Relaxed structures: InAlO3

Films of InAlO3 with (100) faces were cut to different thicknesses. Each has the bulk's composition, and bare surfaces. Indices refer to the conventional cell of the ordered crystal (C2/m). The in-plane lattice was held at the bulk's, and all atoms relaxed.

The (100) surface of InAlO3 (C2/m), 6.4 Å film, relaxed in PBE (Quantum ESPRESSO):
10
Lattice="3.1926 0 0 0 5.9698 0 0 0 17.3442" pbc="T T F"
O 1.596 1.35 6.566
O 1.596 4.15 6.566
In 0 2.75 6.876
Al 1.596 5.735 7.399
O 0 5.735 8.285
O 0 2.75 9.06
Al 1.596 2.75 9.945
In 0 5.735 10.468
O 1.596 1.165 10.778
O 1.596 4.335 10.778

The (100) surface of InAlO3 (C2/m), 12.8 Å film, relaxed in PBE (Quantum ESPRESSO):
20
Lattice="3.1926 0 0 0 5.9698 0 0 0 23.7363" pbc="T T F"
O 1.596 1.31 6.596
O 1.596 4.13 6.563
In 0 2.725 6.843
Al 1.596 5.697 7.446
O 0 5.677 8.338
O 0 2.758 9.014
Al 1.596 2.689 9.874
In 0 5.708 10.564
O 1.596 1.116 10.671
O 1.596 4.204 10.85
O 0 5.538 12.886
O 0 2.656 13.065
In 1.596 4.033 13.172
Al 0 1.083 13.862
O 1.596 1.014 14.723
O 1.596 4.065 15.399
Al 0 4.045 16.291
In 1.596 1.047 16.893
O 0 2.462 17.14
O 0 5.612 17.174

The (100) surface of InAlO3 (C2/m), 19.2 Å film, relaxed in PBE (Quantum ESPRESSO):
30
Lattice="3.1926 0 0 0 5.9698 0 0 0 30.1283" pbc="T T F"
O 1.596 1.311 6.597
O 1.596 4.133 6.561
In 0 2.728 6.836
Al 1.596 5.699 7.45
O 0 5.676 8.342
O 0 2.758 9.005
Al 1.596 2.686 9.861
In 0 5.712 10.575
O 1.596 1.115 10.662
O 1.596 4.195 10.848
O 0 5.523 12.886
O 0 2.618 13.097
In 1.596 4.004 13.143
Al 0 1.047 13.912
O 1.596 0.959 14.778
O 1.596 4.07 15.35
Al 0 3.982 16.217
In 1.596 1.026 16.985
O 0 2.412 17.031
O 0 5.476 17.242
O 1.596 0.834 19.28
O 1.596 3.914 19.466
In 0 5.287 19.553
Al 1.596 2.344 20.267
O 0 2.272 21.123
O 0 5.323 21.786
Al 1.596 5.3 22.679
In 0 2.302 23.292
O 1.596 3.718 23.532
O 1.596 0.896 23.568
